Relaxed structures: Pt2Ni3CuAl6

In Pt2Ni3CuAl6, one Pt atom in 6 (next to 8 Al, 1 Cu, 4 Ni and 1 Pt) was replaced by Co or Ga. All runs used one cell of 36 atoms, in which the atoms and the lattice relaxed.

Pt2Ni3CuAl6 (Cm), relaxed in r2SCAN:
{"group": "Cm", "cell": {"a": 12.524, "b": 4.167, "c": 7.238, "beta": 125.19}, "sites": [["Al", "2a", 0.0768, 0.5, 0.2578], ["Al", "2a", 0.0863, 0, 0.7352], ["Al", "2a", 0.2472, 0.5, 0.7472], ["Al", "2a", 0.2537, 0, 0.2511], ["Al", "2a", 0.4129, 0, 0.757], ["Al", "2a", 0.4232, 0.5, 0.251], ["Cu", "2a", 0.0053, 0, 0.0085], ["Ni", "2a", 0.17, 0, 0.5001], ["Ni", "2a", 0.3306, 0, 0.9974], ["Ni", "2a", 0.4953, 0, 0.4964], ["Pt", "2a", 0.1627, 0.5, 0.9941], ["Pt", "2a", 0.3358, 0.5, 0.5042]]}

Pt2Ni3CuAl6 (Cm), relaxed in PBEsol:
{"group": "Cm", "cell": {"a": 12.508, "b": 4.163, "c": 7.227, "beta": 125.16}, "sites": [["Al", "2a", 0.0765, 0.5, 0.258], ["Al", "2a", 0.0861, 0, 0.7348], ["Al", "2a", 0.2472, 0.5, 0.7473], ["Al", "2a", 0.2538, 0, 0.251], ["Al", "2a", 0.413, 0, 0.7573], ["Al", "2a", 0.4234, 0.5, 0.2508], ["Cu", "2a", 0.006, 0, 0.0079], ["Ni", "2a", 0.1706, 0, 0.5001], ["Ni", "2a", 0.3301, 0, 0.9972], ["Ni", "2a", 0.4949, 0, 0.4972], ["Pt", "2a", 0.1629, 0.5, 0.9948], ["Pt", "2a", 0.3354, 0.5, 0.5035]]}

Pt2Ni3CuAl6 (Cm), relaxed in r2SCAN+rVV10:
{"group": "Cm", "cell": {"a": 12.496, "b": 4.158, "c": 7.22, "beta": 125.2}, "sites": [["Al", "2a", 0.0766, 0.5, 0.2577], ["Al", "2a", 0.0862, 0, 0.7351], ["Al", "2a", 0.2473, 0.5, 0.7473], ["Al", "2a", 0.2537, 0, 0.2511], ["Al", "2a", 0.4129, 0, 0.7573], ["Al", "2a", 0.4234, 0.5, 0.2509], ["Cu", "2a", 0.0054, 0, 0.0081], ["Ni", "2a", 0.1702, 0, 0.5001], ["Ni", "2a", 0.3304, 0, 0.9974], ["Ni", "2a", 0.4953, 0, 0.4968], ["Pt", "2a", 0.1628, 0.5, 0.9944], ["Pt", "2a", 0.3357, 0.5, 0.504]]}

Co substituting for Pt (next to 8 Al, 1 Cu, 4 Ni and 1 Pt) in Pt2Ni3CuAl6 (Cm), 1 in 6, relaxed in r2SCAN:
36
Lattice="-4.1483 0 5.8817 -6.2308 6.2244 -0.0058 -6.2308 -6.2244 -0.0058" pbc="T T T"
Cu -6.189 -2.021 0.008
Cu -6.26 2.075 0.045
Cu -6.189 6.171 0.008
Al -6.283 -4.15 1.517
Al -8.219 -2.077 1.464
Al -4.113 -2.131 1.52
Al -6.344 0.009 1.519
Al -1.988 0.002 1.47
Al -10.344 0.056 1.515
Al -8.286 2.075 1.531
Al -4.132 2.075 1.481
Al -6.344 4.14 1.519
Ni -8.341 -4.15 2.916
Ni -6.173 -2.089 2.929
Ni -12.404 0.015 2.923
Ni -8.355 0.012 2.93
Co -10.385 2.075 2.901
Ni -8.355 4.137 2.93
Pt -10.366 -2.072 2.968
Pt -4.135 -0.003 2.974
Ni -6.208 2.075 2.971
Al -8.194 -2.08 4.321
Al -14.425 0.005 4.315
Al -12.419 2.075 4.328
Al -8.314 2.075 4.305
Al -12.483 -2.071 4.394
Al -6.253 -0.004 4.4
Al -10.436 0.094 4.381
Al -10.436 4.056 4.381
Al -10.453 -4.15 4.466
Pt -8.289 -4.15 5.854
Ni -6.232 -2.084 5.862
Ni -12.463 0.009 5.856
Pt -8.325 -0.021 5.868
Ni -6.277 2.075 5.857
Pt -8.325 4.171 5.868

Co substituting for Pt (next to 8 Al, 1 Cu, 4 Ni and 1 Pt) in Pt2Ni3CuAl6 (Cm), 1 in 6, relaxed in PBEsol:
36
Lattice="-4.1422 0 5.8761 -6.2232 6.2179 -0.007 -6.2232 -6.2179 -0.007" pbc="T T T"
Cu -6.171 -2.017 0.001
Cu -12.394 -0.056 -0.006
Cu -6.249 2.073 0.05
Al -6.277 -4.145 1.516
Al -8.206 -2.076 1.458
Al -4.106 -2.131 1.519
Al -6.338 0.009 1.516
Al -1.982 0.003 1.465
Al -10.329 0.058 1.512
Al -8.277 2.073 1.53
Al -4.128 2.073 1.478
Al -6.338 4.136 1.516
Ni -8.34 -4.145 2.914
Ni -6.164 -2.08 2.924
Ni -12.388 0.008 2.917
Ni -8.343 0.005 2.93
Co -10.374 2.073 2.896
Ni -8.343 4.14 2.93
Pt -10.353 -2.069 2.961
Pt -4.13 -0.004 2.968
Ni -6.196 2.073 2.967
Al -8.183 -2.078 4.315
Al -14.407 0.006 4.308
Al -12.402 2.073 4.321
Al -8.304 2.073 4.299
Al -12.467 -2.07 4.39
Al -6.243 -0.003 4.397
Al -10.423 0.095 4.375
Al -10.423 4.05 4.375
Al -10.442 -4.145 4.462
Pt -8.279 -4.145 5.845
Ni -12.45 0.011 5.849
Ni -6.227 -2.084 5.856
Pt -8.317 -0.023 5.866
Ni -6.276 2.073 5.851
Pt -8.317 4.168 5.866

Co substituting for Pt (next to 8 Al, 1 Cu, 4 Ni and 1 Pt) in Pt2Ni3CuAl6 (Cm), 1 in 6, relaxed in r2SCAN+rVV10:
36
Lattice="-4.1397 0 5.8661 -6.2177 6.2107 -0.0057 -6.2177 -6.2107 -0.0057" pbc="T T T"
Cu -6.173 -2.017 0.006
Cu -6.244 2.07 0.044
Cu -6.173 6.158 0.006
Al -6.271 -4.14 1.512
Al -8.199 -2.072 1.459
Al -4.105 -2.127 1.517
Al -6.332 0.009 1.513
Al -1.982 0.002 1.465
Al -10.323 0.057 1.511
Al -8.268 2.07 1.526
Al -4.125 2.07 1.477
Al -6.332 4.131 1.513
Ni -8.327 -4.14 2.91
Ni -6.159 -2.083 2.921
Ni -12.377 0.013 2.915
Ni -8.338 0.01 2.924
Co -10.363 2.07 2.894
Ni -8.338 4.13 2.924
Pt -10.344 -2.067 2.959
Pt -4.127 -0.003 2.964
Ni -6.193 2.07 2.963
Al -8.177 -2.075 4.309
Al -14.395 0.005 4.303
Al -12.393 2.07 4.317
Al -8.296 2.07 4.294
Al -12.456 -2.067 4.383
Al -6.238 -0.004 4.389
Al -10.415 0.093 4.371
Al -10.415 4.047 4.371
Al -10.433 -4.14 4.455
Pt -8.272 -4.14 5.838
Ni -6.222 -2.08 5.847
Ni -12.439 0.01 5.841
Ni -6.266 2.07 5.843
Pt -8.307 -0.021 5.854
Pt -8.307 4.162 5.854

Ga substituting for Pt (next to 8 Al, 1 Cu, 4 Ni and 1 Pt) in Pt2Ni3CuAl6 (Cm), 1 in 6, relaxed in r2SCAN:
36
Lattice="-4.1859 0 5.9477 -6.2592 6.2484 0.0139 -6.2592 -6.2484 0.0139" pbc="T T T"
Pt -4.2 -4.166 0.039
Cu -6.202 2.083 0.049
Cu -6.259 -2.098 0.079
Cu -12.519 0.015 0.093
Al -6.417 -4.166 1.525
Al -8.287 -2.084 1.515
Al -4.138 -2.032 1.464
Al -10.397 -0.051 1.478
Al -2.028 0.001 1.501
Al -8.235 2.083 1.493
Al -4.109 2.083 1.514
Al -6.369 -0.014 1.553
Al -6.369 4.179 1.553
Ni -6.208 2.083 2.946
Ni -8.367 -4.166 2.998
Pt -10.428 -2.081 3.025
Ni -6.22 -2.118 2.99
Ni -12.479 0.035 3.004
Ni -8.407 0.006 2.951
Pt -4.168 -0.002 3.011
Ga -10.444 2.083 2.986
Ni -8.407 4.16 2.951
Al -8.26 -2.082 4.398
Al -14.519 -0.001 4.412
Al -6.293 -0.002 4.445
Al -8.206 2.083 4.365
Al -10.507 -4.166 4.516
Al -12.552 -2.081 4.459
Al -10.528 -0.028 4.537
Al -12.574 2.083 4.501
Al -10.528 4.193 4.537
Ni -6.28 -2.086 5.947
Pt -8.391 0.035 5.892
Ni -6.283 2.083 5.938
Pt -8.391 4.131 5.892
Ni -12.539 0.003 5.961

Ga substituting for Pt (next to 8 Al, 1 Cu, 4 Ni and 1 Pt) in Pt2Ni3CuAl6 (Cm), 1 in 6, relaxed in PBEsol:
36
Lattice="-4.1801 0 5.9443 -6.2518 6.2413 0.0129 -6.2518 -6.2413 0.0129" pbc="T T T"
Pt -4.195 -4.161 0.042
Cu -6.181 2.08 0.05
Cu -6.245 -2.099 0.076
Cu -12.497 0.019 0.089
Al -6.413 -4.161 1.526
Al -8.276 -2.082 1.511
Al -4.135 -2.028 1.461
Al -10.386 -0.052 1.474
Al -2.024 0.002 1.498
Al -8.219 2.08 1.489
Al -4.1 2.08 1.512
Al -6.364 -0.015 1.552
Al -6.364 4.176 1.552
Ni -6.188 2.08 2.938
Ni -8.362 -4.161 3.003
Pt -10.417 -2.077 3.018
Ni -6.21 -2.112 2.989
Ni -12.462 0.031 3.001
Ni -8.405 0 2.953
Pt -4.165 -0.003 3.005
Ga -10.43 2.08 2.981
Ni -8.405 4.161 2.953
Al -8.251 -2.08 4.395
Al -14.503 -0.001 4.408
Al -6.285 -0.001 4.442
Al -8.191 2.08 4.355
Al -10.493 -4.161 4.513
Al -12.537 -2.079 4.455
Al -10.518 -0.029 4.537
Al -12.557 2.08 4.499
Al -10.518 4.19 4.537
Ni -6.279 -2.084 5.945
Pt -8.381 0.038 5.888
Ni -6.278 2.08 5.932
Pt -8.381 4.123 5.888
Ni -12.531 0.003 5.957

Ga substituting for Pt (next to 8 Al, 1 Cu, 4 Ni and 1 Pt) in Pt2Ni3CuAl6 (Cm), 1 in 6, relaxed in r2SCAN+rVV10:
36
Lattice="-4.1759 0 5.9314 -6.2454 6.2353 0.0131 -6.2454 -6.2353 0.0131" pbc="T T T"
Pt -4.189 -4.157 0.039
Cu -6.186 2.078 0.049
Cu -6.241 -2.093 0.075
Cu -12.486 0.014 0.088
Al -6.404 -4.157 1.519
Al -8.266 -2.08 1.508
Al -4.13 -2.028 1.461
Al -10.375 -0.05 1.474
Al -6.356 -0.013 1.548
Al -2.021 0.001 1.495
Al -8.215 2.078 1.489
Al -4.101 2.078 1.51
Al -6.356 4.17 1.548
Ni -8.39 0.004 2.945
Ni -6.191 2.078 2.939
Ni -8.39 4.153 2.945
Ni -8.351 -4.157 2.99
Pt -10.404 -2.077 3.014
Ni -6.205 -2.112 2.981
Ni -12.45 0.034 2.994
Pt -4.159 -0.002 3.001
Ga -10.422 2.078 2.975
Al -12.524 -2.077 4.446
Al -8.241 -2.078 4.385
Al -14.487 0 4.398
Al -6.278 -0.002 4.433
Al -8.191 2.078 4.35
Al -10.484 -4.157 4.505
Al -10.505 -0.026 4.523
Al -12.544 2.078 4.487
Al -10.505 4.183 4.523
Ni -6.269 -2.082 5.931
Ni -12.514 0.003 5.944
Pt -8.372 0.034 5.877
Ni -6.272 2.078 5.921
Pt -8.372 4.122 5.877
